Mn4NbPtC2 (Immm)

This crystal was modelled from V5AuC2 (Immm) by replacing Au by Pt, then replacing 80% of the V by Mn in an ordered pattern, then replacing V by Nb.

How was it computed?
PBEsol: plane-wave DFT (our DFT code), gave the structure
MACE-MPA-0: machine-learned potential, relaxed for itself
r2SCAN: meta-GGA DFT (VASP), at the PBEsol geometry

Computing times, on virtual CPUs of a shared AMD EPYC server
Method | k-points | One run
PBEsol (our DFT code) | 13×13×13 | 2.7 min on 2 CPUs
r2SCAN (VASP) | 13×13×13 | not given
MACE-MPA-0 | n/a | under 1 s on 1 CPU
PBEsol+DMFT (w2dynamics) | 12×12×12 | not given
One run is the wall time to compute the 8-atom cell from scratch, at fixed geometry with those k-points, plus any analysis of its bands, orbitals and charges, which differs between methods. DMFT's k-points and times are for primitive cells, which can have fewer atoms, and one run covers its bands and all the iterations of its loop.

The formation energy's elemental references include diamond-cubic C and antiferromagnetic fcc Mn. The density of states is a broadened average over interpolated bands, and can be 20% or more from the value at the Fermi level itself. The spins were started parallel, and another order may lie lower.

What does the calculation predict?
Property | PBEsol | MACE-MPA-0 | r2SCAN
Formation energy (eV/atom) | −0.240 | −0.220 | n/a
Spin moment per atom (μB) | 0.17 | n/a | 0.68
Volume per atom (Å³) | 10.44 | 11.07 | n/a
Bulk modulus (GPa) | n/a | 191 | n/a
Density of states at E_F (states/eV per atom) | 1.00 | n/a | 0.61

It has no band gap in PBEsol, and the states at the Fermi level are mainly Mn d. The hybrid HSE06 in our DFT code has no result, as it relaxes the crystal to another structure. Dynamical mean-field theory (PBEsol+DMFT in w2dynamics; U = 6 eV and J = 0.76 eV on Mn d; U = 3 eV and J = 0.48 eV on Nb d) describes the paramagnet at 600 K. Such results depend on U and J. The paramagnet is a Fermi liquid. It has a mass enhancement of 1.6 and no large unscreened d moment.

What is known of its stability?
At 0 K, MACE-MPA-0 finds no imaginary vibration in a supercell of 32 atoms.

Where are the atoms?
The crystal is orthorhombic, Immm (No. 71), with a = 2.703 Å, b = 5.316 Å, c = 11.630 Å. Its sites are C 4i (0, 0, 0.2038); Nb 2a (0, 0, 0); Mn 8l (0, 0.241, 0.3359); Pt 2d (0, 1/2, 0).